Relaxed structures: Pt5Au

In Pt5Au, every Pt atom was replaced by Ni, Rh, Pd or Ir. Each began in the structure of Pt5Au, and the atoms and the lattice relaxed within its symmetry.

Pt5Au (P4/mmm), relaxed in SG4 (VASP):
{"group": "P4/mmm", "cell": {"a": 2.789, "c": 11.787}, "sites": [["Au", "1d", 0.5, 0.5, 0.5], ["Pt", "1a", 0, 0, 0], ["Pt", "2g", 0, 0, 0.3263], ["Pt", "2h", 0.5, 0.5, 0.1629]]}

Pt5Au (P4/mmm), relaxed in optB88-vdW (VASP):
{"group": "P4/mmm", "cell": {"a": 2.838, "c": 12.002}, "sites": [["Au", "1d", 0.5, 0.5, 0.5], ["Pt", "1a", 0, 0, 0], ["Pt", "2g", 0, 0, 0.3257], ["Pt", "2h", 0.5, 0.5, 0.1624]]}

Ni5Au (P4/mmm), spin-polarized, relaxed in r2SCAN+rVV10 (our DFT code):
{"group": "P4/mmm", "cell": {"a": 2.602, "c": 10.335}, "sites": [["Au", "1d", 0.5, 0.5, 0.5], ["Ni", "1a", 0, 0, 0], ["Ni", "2g", 0, 0, 0.3074], ["Ni", "2h", 0.5, 0.5, 0.1556]]}

Ni5Au (P4/mmm), spin-polarized, relaxed in LDA (SIESTA):
{"group": "P4/mmm", "cell": {"a": 2.601, "c": 10.008}, "sites": [["Au", "1d", 0.5, 0.5, 0.5], ["Ni", "1a", 0, 0, 0], ["Ni", "2g", 0, 0, 0.306], ["Ni", "2h", 0.5, 0.5, 0.1541]]}

Rh5Au (P4/mmm), relaxed in r2SCAN (our DFT code):
{"group": "P4/mmm", "cell": {"a": 2.717, "c": 11.668}, "sites": [["Au", "1d", 0.5, 0.5, 0.5], ["Rh", "1a", 0, 0, 0], ["Rh", "2g", 0, 0, 0.3188], ["Rh", "2h", 0.5, 0.5, 0.1627]]}

Rh5Au (P4/mmm), relaxed in optB88-vdW (VASP):
{"group": "P4/mmm", "cell": {"a": 2.738, "c": 11.763}, "sites": [["Au", "1d", 0.5, 0.5, 0.5], ["Rh", "1a", 0, 0, 0], ["Rh", "2g", 0, 0, 0.3187], ["Rh", "2h", 0.5, 0.5, 0.1625]]}

Rh5Au (P4/mmm), relaxed in r2SCAN+rVV10 (our DFT code):
{"group": "P4/mmm", "cell": {"a": 2.708, "c": 11.616}, "sites": [["Au", "1d", 0.5, 0.5, 0.5], ["Rh", "1a", 0, 0, 0], ["Rh", "2g", 0, 0, 0.3194], ["Rh", "2h", 0.5, 0.5, 0.1629]]}

Rh5Au (P4/mmm), relaxed in HSE06 (our DFT code):
{"group": "P4/mmm", "cell": {"a": 2.709, "c": 11.597}, "sites": [["Au", "1d", 0.5, 0.5, 0.5], ["Rh", "1a", 0, 0, 0], ["Rh", "2g", 0, 0, 0.3179], ["Rh", "2h", 0.5, 0.5, 0.1628]]}

Rh5Au (P4/mmm), relaxed in LDA (SIESTA):
{"group": "P4/mmm", "cell": {"a": 2.688, "c": 11.542}, "sites": [["Au", "1d", 0.5, 0.5, 0.5], ["Rh", "1a", 0, 0, 0], ["Rh", "2g", 0, 0, 0.3191], ["Rh", "2h", 0.5, 0.5, 0.1627]]}

Pd5Au (P4/mmm), relaxed in optB88-vdW (VASP):
{"group": "P4/mmm", "cell": {"a": 2.811, "c": 11.924}, "sites": [["Au", "1d", 0.5, 0.5, 0.5], ["Pd", "1a", 0, 0, 0], ["Pd", "2g", 0, 0, 0.3258], ["Pd", "2h", 0.5, 0.5, 0.1624]]}

Pd5Au (P4/mmm), relaxed in r2SCAN+rVV10 (our DFT code):
{"group": "P4/mmm", "cell": {"a": 2.777, "c": 11.763}, "sites": [["Au", "1d", 0.5, 0.5, 0.5], ["Pd", "1a", 0, 0, 0], ["Pd", "2g", 0, 0, 0.3262], ["Pd", "2h", 0.5, 0.5, 0.1625]]}

Pd5Au (P4/mmm), relaxed in HSE06 (our DFT code) (doubtful: it relaxed to a cell whose proportions differ from the given one's by over 8%):
{"group": "P4/mmm", "cell": {"a": 2.871, "c": 11.185}, "sites": [["Au", "1d", 0.5, 0.5, 0.5], ["Pd", "1a", 0, 0, 0], ["Pd", "2g", 0, 0, 0.3249], ["Pd", "2h", 0.5, 0.5, 0.1608]]}

Ir5Au (P4/mmm), relaxed in SG4 (VASP):
{"group": "P4/mmm", "cell": {"a": 2.728, "c": 11.704}, "sites": [["Au", "1d", 0.5, 0.5, 0.5], ["Ir", "1a", 0, 0, 0], ["Ir", "2g", 0, 0, 0.3209], ["Ir", "2h", 0.5, 0.5, 0.1645]]}

Ir5Au (P4/mmm), relaxed in optB88-vdW (VASP):
{"group": "P4/mmm", "cell": {"a": 2.768, "c": 11.912}, "sites": [["Au", "1d", 0.5, 0.5, 0.5], ["Ir", "1a", 0, 0, 0], ["Ir", "2g", 0, 0, 0.3196], ["Ir", "2h", 0.5, 0.5, 0.1641]]}

Ir5Au (P4/mmm), relaxed in r2SCAN+rVV10 (our DFT code):
{"group": "P4/mmm", "cell": {"a": 2.731, "c": 11.736}, "sites": [["Au", "1d", 0.5, 0.5, 0.5], ["Ir", "1a", 0, 0, 0], ["Ir", "2g", 0, 0, 0.3199], ["Ir", "2h", 0.5, 0.5, 0.1643]]}

Ir5Au (P4/mmm), relaxed in HSE06 (our DFT code):
{"group": "P4/mmm", "cell": {"a": 2.728, "c": 11.73}, "sites": [["Au", "1d", 0.5, 0.5, 0.5], ["Ir", "1a", 0, 0, 0], ["Ir", "2g", 0, 0, 0.3182], ["Ir", "2h", 0.5, 0.5, 0.1642]]}

Rh5Au (P4/mmm), held on the lattice of Pt5Au, relaxed in r2SCAN (our DFT code):
{"group": "P4/mmm", "cell": {"a": 2.81, "c": 11.886}, "sites": [["Au", "1d", 0.5, 0.5, 0.5], ["Rh", "1a", 0, 0, 0], ["Rh", "2g", 0, 0, 0.3151], ["Rh", "2h", 0.5, 0.5, 0.1622]]}

Rh5Au (P4/mmm), held on the lattice of Pt5Au, relaxed in PBEsol (our DFT code):
{"group": "P4/mmm", "cell": {"a": 2.793, "c": 11.805}, "sites": [["Au", "1d", 0.5, 0.5, 0.5], ["Rh", "1a", 0, 0, 0], ["Rh", "2g", 0, 0, 0.3167], ["Rh", "2h", 0.5, 0.5, 0.1626]]}

Rh5Au (P4/mmm), held on the lattice of Pt5Au, relaxed in optB88-vdW (VASP):
{"group": "P4/mmm", "cell": {"a": 2.838, "c": 12.001}, "sites": [["Au", "1d", 0.5, 0.5, 0.5], ["Rh", "1a", 0, 0, 0], ["Rh", "2g", 0, 0, 0.3149], ["Rh", "2h", 0.5, 0.5, 0.1619]]}

Rh5Au (P4/mmm), held on the lattice of Pt5Au, relaxed in r2SCAN+rVV10 (our DFT code):
{"group": "P4/mmm", "cell": {"a": 2.799, "c": 11.832}, "sites": [["Au", "1d", 0.5, 0.5, 0.5], ["Rh", "1a", 0, 0, 0], ["Rh", "2g", 0, 0, 0.316], ["Rh", "2h", 0.5, 0.5, 0.1624]]}

Rh5Au (P4/mmm), held on the lattice of Pt5Au, relaxed in HSE06 (our DFT code):
{"group": "P4/mmm", "cell": {"a": 2.856, "c": 11.436}, "sites": [["Au", "1d", 0.5, 0.5, 0.5], ["Rh", "1a", 0, 0, 0], ["Rh", "2g", 0, 0, 0.3154], ["Rh", "2h", 0.5, 0.5, 0.1634]]}

Rh5Au (P4/mmm), held on the lattice of Pt5Au, relaxed in LDA (SIESTA):
{"group": "P4/mmm", "cell": {"a": 2.774, "c": 11.755}, "sites": [["Au", "1d", 0.5, 0.5, 0.5], ["Rh", "1a", 0, 0, 0], ["Rh", "2g", 0, 0, 0.316], ["Rh", "2h", 0.5, 0.5, 0.1621]]}
